Monoclinic TaMo3N2 from first principles

TaMo3N2 was modelled from WMo3N2 (C2/m; itself made from Mo2N by substitution) by replacing W by Ta.

Method
We optimised the atoms and lattice with plane-wave LDA in VASP, keeping the symmetry. For comparison we relaxed it with the machine-learned potential PET-OMat-S and r2SCAN+rVV10 (VASP).

Computing times, on virtual CPUs of a shared server
Method | k-points | One run
LDA (VASP) | 8×8×4 | 2.4 min on 6 CPUs
r2SCAN+rVV10 (VASP) | 8×8×4 | 5.3 min on 16 CPUs
PET-OMat-S | n/a | under 1 s on 1 CPU
One run is the wall time to compute the 12-atom cell from scratch, at fixed geometry with those k-points, plus any analysis of its bands, orbitals and charges, which differs between methods.

The density of states is a broadened average over interpolated bands, and can be 20% or more from the value at the Fermi level itself.

Structure
Monoclinic, C2/m (No. 12), with a = 9.034 Å, b = 4.222 Å, c = 8.486 Å, β = 118.1°
N 4i (0.131, 0, 0.688), 4i (0.131, 0, 0.192)
Mo 4i (0.606, 0, 0.184), 4i (0.390, 0, 0.324), 4i (0.133, 0, 0.443)
Ta 4i (0.867, 0, 0.061)

Properties
Formation energy (eV/atom): LDA gives −0.734, PET-OMat-S gives −0.424, r2SCAN+rVV10 gives −0.565
Volume per atom (Å³): LDA gives 11.90, PET-OMat-S gives 12.48, r2SCAN+rVV10 gives 12.22
Bulk modulus (GPa): PET-OMat-S gives 270
Density of states within 0.4 eV of E_F (states/eV per atom): LDA gives 0.51, r2SCAN+rVV10 gives 0.49

It has no band gap in LDA, and the states at the Fermi level are mainly Mo d.

Stability
At 0 K, PET-OMat-S finds no imaginary vibration in a supercell of 48 atoms.